Computed properties of MgIrZn2 (I4/mmm)

This crystal was derived from MgPdZn2 (I4/mmm) by replacing Pd by Ir.

Our DFT code relaxed the cell in r2SCAN, with our DFT code's soft PAW datasets, plane waves to 500 eV, Gaussian smearing of 0.1 eV. A copy was also relaxed with PBEsol (our DFT code).

Computing times, on virtual CPUs of a shared AMD EPYC server
Method | k-points | One run
r2SCAN (our DFT code) | 11×11×11 | 30 s on 1 CPU
PBEsol (our DFT code) | 11×11×11 | 14 s on 1 CPU
rSCAN (GPAW) | 11×11×11 | not given
HSE06 (our DFT code) | 9×9×9 | 36 s on 4 CPUs
One run is the wall time to compute the 4-atom cell from scratch, at fixed geometry with those k-points, plus any analysis of its bands, orbitals and charges, which differs between methods.

The plasma energy is the unscreened one, from the bands' slopes on the Fermi surface, which was sampled on a fine grid of its own, and not on the k-mesh. It is not the plasmon's energy, which is shifted by transitions between bands. Among metals that have been measured, Drude fits to optical data mostly come within 10% of such values for simple and noble metals. They are up to about 40% lower for transition metals and their compounds, and lower still for strongly correlated ones. The mean over directions is a root mean square. Spin-orbit coupling can matter with Ir: in tests on metals with 5d elements, it lowered the plasma energy by 5% typically and 17% at most. The resistivity is only the part that phonons cause in a perfect, ordered crystal, by the Boltzmann equation with harmonic phonons and no thermal expansion. In tests, half of 74 compounds measured 1.1 to 2 times r2SCAN's value, or 1.2 to 2.1 times PBEsol's, in part from their defects. A quarter measured more, carbides often several times as much, and a few about a third less than was computed. Spin-orbit coupling is left out, and can matter with Ir: in tests with Ta, W, Re, Ir and Pt, leaving it out put the resistivity 4 to 36% low. The mean over directions is the inverse of the mean conductivity, and is near a polycrystal's value.

Property | Method and value
Formation energy (eV/atom) | r2SCAN gives −0.330, PBEsol gives −0.278
Volume per atom (Å³) | r2SCAN gives 14.29, PBEsol gives 14.16
Resistivity from phonons at 300 K (mean over directions), in μΩ cm | PBEsol gives 11.78
Drude plasma energy (mean over directions), in eV | r2SCAN gives 5.97, PBEsol gives 5.91

It has no band gap in r2SCAN. It has none in HSE06 either.

At 0 K, r2SCAN finds an imaginary vibration in a supercell of 256 atoms, which may only come from too few k-points, though PBEsol finds no imaginary vibration in a supercell of 256 atoms.

The crystal is tetragonal (I4/mmm). Its primitive cell in extended XYZ format, in Å:
4
Lattice="0 -3.7971 0 -3.7971 0 0 1.8985 -1.8985 -3.9648" pbc="T T T"
Mg 0 0 0
Zn -1.899 -3.797 -1.982
Zn 0 -1.899 -1.982
Ir -1.899 -1.899 0